Relaxed structures: LaReIn5

In LaReIn5, every La atom was replaced by Ce or Pr. Each began in the structure of LaReIn5, and the atoms and the lattice relaxed within its symmetry.

LaReIn5 (P4/mmm), relaxed in LDA (GPAW):
{"group": "P4/mmm", "cell": {"a": 4.677, "c": 7.448}, "sites": [["In", "1c", 0.5, 0.5, 0], ["In", "4i", 0, 0.5, 0.3069], ["La", "1a", 0, 0, 0], ["Re", "1b", 0, 0, 0.5]]}

LaReIn5 (P4/mmm), relaxed in r2SCAN (VASP):
{"group": "P4/mmm", "cell": {"a": 4.779, "c": 7.59}, "sites": [["In", "1c", 0.5, 0.5, 0], ["In", "4i", 0, 0.5, 0.3095], ["La", "1a", 0, 0, 0], ["Re", "1b", 0, 0, 0.5]]}

LaReIn5 (P4/mmm), relaxed in SCAN+rVV10 (VASP):
{"group": "P4/mmm", "cell": {"a": 4.738, "c": 7.528}, "sites": [["In", "1c", 0.5, 0.5, 0], ["In", "4i", 0, 0.5, 0.3099], ["La", "1a", 0, 0, 0], ["Re", "1b", 0, 0, 0.5]]}

LaReIn5 (P4/mmm), relaxed in TM (VASP):
{"group": "P4/mmm", "cell": {"a": 4.729, "c": 7.514}, "sites": [["In", "1c", 0.5, 0.5, 0], ["In", "4i", 0, 0.5, 0.307], ["La", "1a", 0, 0, 0], ["Re", "1b", 0, 0, 0.5]]}

CeReIn5 (P4/mmm), spin-polarized, relaxed in LDA (GPAW):
{"group": "P4/mmm", "cell": {"a": 4.668, "c": 7.251}, "sites": [["Ce", "1a", 0, 0, 0], ["In", "1c", 0.5, 0.5, 0], ["In", "4i", 0, 0.5, 0.3021], ["Re", "1b", 0, 0, 0.5]]}

CeReIn5 (P4/mmm), spin-polarized, relaxed in r2SCAN (VASP):
{"group": "P4/mmm", "cell": {"a": 4.773, "c": 7.433}, "sites": [["Ce", "1a", 0, 0, 0], ["In", "1c", 0.5, 0.5, 0], ["In", "4i", 0, 0.5, 0.3058], ["Re", "1b", 0, 0, 0.5]]}

CeReIn5 (P4/mmm), spin-polarized, relaxed in TM (VASP):
{"group": "P4/mmm", "cell": {"a": 4.72, "c": 7.345}, "sites": [["Ce", "1a", 0, 0, 0], ["In", "1c", 0.5, 0.5, 0], ["In", "4i", 0, 0.5, 0.3033], ["Re", "1b", 0, 0, 0.5]]}
